Relaxed structures: Co2Ni2InSb

One point defect at a time was put into Co2Ni2InSb: In-on-Co antisite; Ni vacancy (next to 6 Co, 3 In and 2 Sb); In vacancy. The perfect cell has 36 atoms. Its lattice was held, and the atoms relaxed.

Co2Ni2InSb (P-6m2), spin-polarized, not the ground state, relaxed in r2SCAN (doubtful):
{"group": "P-6m2", "cell": {"a": 4.3, "c": 5.193}, "sites": [["Co", "2h", "1/3", "2/3", 0.2492], ["In", "1f", "2/3", "1/3", 0.5], ["Ni", "1b", 0, 0, 0.5], ["Ni", "1e", "2/3", "1/3", 0], ["Sb", "1a", 0, 0, 0]]}

A neutral In-on-Co antisite in Co2Ni2InSb (P-6m2), 36-atom cell, spin-polarized, not the ground state, relaxed in PBEsol:
{"group": "P31m", "cell": {"a": 7.344, "c": 10.305}, "sites": [["Co", "1a", 0, 0, 0.1288], ["Co", "1a", 0, 0, 0.3728], ["Co", "1a", 0, 0, 0.6129], ["Co", "2b", "1/3", "2/3", 0.1279], ["Co", "2b", "1/3", "2/3", 0.3757], ["Co", "2b", "1/3", "2/3", 0.6189], ["Co", "2b", "1/3", "2/3", 0.8781], ["In", "1a", 0, 0, 0.8677], ["In", "3c", 0, 0.3286, 0.2475], ["In", "3c", 0, 0.3598, 0.7435], ["Ni", "3c", 0, 0.3066, 0.9967], ["Ni", "3c", 0, 0.3383, 0.4952], ["Ni", "3c", 0, 0.6622, 0.2566], ["Ni", "3c", 0, 0.6888, 0.7533], ["Sb", "3c", 0, 0.6379, 0.0094], ["Sb", "3c", 0, 0.6718, 0.5034]]}

A neutral In-on-Co antisite in Co2Ni2InSb (P-6m2), 36-atom cell, spin-polarized, not the ground state, relaxed in r2SCAN (doubtful):
{"group": "P31m", "cell": {"a": 7.447, "c": 10.385}, "sites": [["Co", "1a", 0, 0, 0.1336], ["Co", "1a", 0, 0, 0.3718], ["Co", "1a", 0, 0, 0.6094], ["Co", "2b", "1/3", "2/3", 0.1258], ["Co", "2b", "1/3", "2/3", 0.3755], ["Co", "2b", "1/3", "2/3", 0.6217], ["Co", "2b", "1/3", "2/3", 0.8774], ["In", "1a", 0, 0, 0.8681], ["In", "3c", 0, 0.336, 0.2485], ["In", "3c", 0, 0.3586, 0.7435], ["Ni", "3c", 0, 0.3118, 0.9965], ["Ni", "3c", 0, 0.3344, 0.4964], ["Ni", "3c", 0, 0.6709, 0.2548], ["Ni", "3c", 0, 0.6885, 0.7535], ["Sb", "3c", 0, 0.6436, 0.0097], ["Sb", "3c", 0, 0.6681, 0.5026]]}

A neutral Ni vacancy (next to 6 Co, 3 In and 2 Sb) in Co2Ni2InSb (P-6m2), 36-atom cell, spin-polarized, not the ground state, relaxed in PBEsol:
{"group": "P-62m", "cell": {"a": 7.344, "c": 10.305}, "sites": [["Co", "6i", 0, 0.3372, 0.1268], ["Co", "6i", 0, 0.3465, 0.3745], ["In", "3f", 0, 0.6678, 0], ["In", "3g", 0, 0.7048, 0.5], ["Ni", "1a", 0, 0, 0], ["Ni", "2c", "1/3", "2/3", 0], ["Ni", "2d", "1/3", "2/3", 0.5], ["Ni", "6i", 0, 0.6698, 0.2523], ["Sb", "2e", 0, 0, 0.2484], ["Sb", "4h", "1/3", "2/3", 0.2505]]}

A neutral Ni vacancy (next to 6 Co, 3 In and 2 Sb) in Co2Ni2InSb (P-6m2), 36-atom cell, spin-polarized, not the ground state, relaxed in r2SCAN (doubtful):
{"group": "P-62m", "cell": {"a": 7.447, "c": 10.385}, "sites": [["Co", "6i", 0, 0.3364, 0.1255], ["Co", "6i", 0, 0.3475, 0.3748], ["In", "3f", 0, 0.6677, 0], ["In", "3g", 0, 0.7036, 0.5], ["Ni", "1a", 0, 0, 0], ["Ni", "2c", "1/3", "2/3", 0], ["Ni", "2d", "1/3", "2/3", 0.5], ["Ni", "6i", 0, 0.6693, 0.2528], ["Sb", "2e", 0, 0, 0.2466], ["Sb", "4h", "1/3", "2/3", 0.2501]]}

A neutral In vacancy in Co2Ni2InSb (P-6m2), 36-atom cell, spin-polarized, not the ground state, relaxed in PBEsol:
{"group": "P-62m", "cell": {"a": 7.344, "c": 10.305}, "sites": [["Co", "6i", 0, 0.6504, 0.3741], ["Co", "6i", 0, 0.6603, 0.1274], ["In", "1a", 0, 0, 0], ["In", "2c", "1/3", "2/3", 0], ["In", "2d", "1/3", "2/3", 0.5], ["Ni", "2e", 0, 0, 0.3794], ["Ni", "3f", 0, 0.3295, 0], ["Ni", "3g", 0, 0.2872, 0.5], ["Ni", "4h", "1/3", "2/3", 0.2489], ["Sb", "6i", 0, 0.3106, 0.2506]]}

A neutral In vacancy in Co2Ni2InSb (P-6m2), 36-atom cell, spin-polarized, not the ground state, relaxed in r2SCAN (doubtful):
{"group": "P-62m", "cell": {"a": 7.447, "c": 10.385}, "sites": [["Co", "6i", 0, 0.6504, 0.3741], ["Co", "6i", 0, 0.6632, 0.1256], ["In", "1a", 0, 0, 0], ["In", "2c", "1/3", "2/3", 0], ["In", "2d", "1/3", "2/3", 0.5], ["Ni", "2e", 0, 0, 0.3742], ["Ni", "3f", 0, 0.3295, 0], ["Ni", "3g", 0, 0.2831, 0.5], ["Ni", "4h", "1/3", "2/3", 0.2489], ["Sb", "6i", 0, 0.316, 0.2531]]}
